Monoclinic ScIn3O6 from first principles

ScIn3O6 was modelled from In2O3 (Pbcn) by replacing 25% of the In by Sc in an ordered pattern.

How was it computed?
The geometry is from r2SCAN (VASP, 520 eV cutoff) under symmetry constraints. Single-point runs followed with the hybrid HSE06 (VASP). Values from PBE (VASP) follow a separate relaxation.

Computing times, on virtual CPUs of a shared server
Method | k-points | One run
r2SCAN (VASP) | 3×4×4 | not given
r2SCAN (GPAW) | 3×4×4 | 14 min on 8 CPUs
PBE (VASP) | 3×4×4 | not given
SCAN (VASP) | 3×4×4 | not given
HSE06 (VASP) | 2×2×2 | not given
One run is the wall time to compute the 20-atom cell from scratch, at fixed geometry with those k-points, plus any analysis of its bands, orbitals and charges, which differs between methods.

Where are the atoms?
data_ScIn3O6
_symmetry_space_group_name_H-M 'Pc'
_symmetry_Int_Tables_number 7
_cell_length_a 5.481
_cell_length_b 5.589
_cell_length_c 9.642
_cell_angle_alpha 90
_cell_angle_beta 124.54
_cell_angle_gamma 90
loop_
_atom_site_label
_atom_site_fract_x
_atom_site_fract_y
_atom_site_fract_z
O1 0.761 0.3477 0.1479
O2 0.2493 0.1421 0.8491
O3 0.5405 0.1526 0.6555
O4 0.4584 0.3633 0.3493
O5 0.0357 0.5055 0.4954
O6 0.9485 0.0015 0.9962
Sc1 0.6402 0.7222 0.3877
In1 0.3629 0.219 0.1165
In2 0.1345 0.2221 0.3863
In3 0.869 0.7195 0.1161

What does the calculation predict?
Property | r2SCAN | HSE06 | PBE
Band gap (eV) | 2.47 | 3.38 | 1.73
Formation energy (eV/atom) | −2.324 | n/a | −2.012
Volume per atom (Å³) | 12.16 | n/a | 12.54
Harmonic-mean electron mass (m_e) | 0.278 | n/a | 0.249

In r2SCAN the gap is indirect; the valence edge is mainly O p; the conduction edge is mainly In s and O s.

What is known of its stability?
At 0 K, the machine-learned potential MACE-MPA-0 finds no imaginary vibration in a supercell of 80 atoms. Its r2SCAN energy of mixing from In2O3 and Sc2O3 in the Pbcn structure is +11 meV/atom.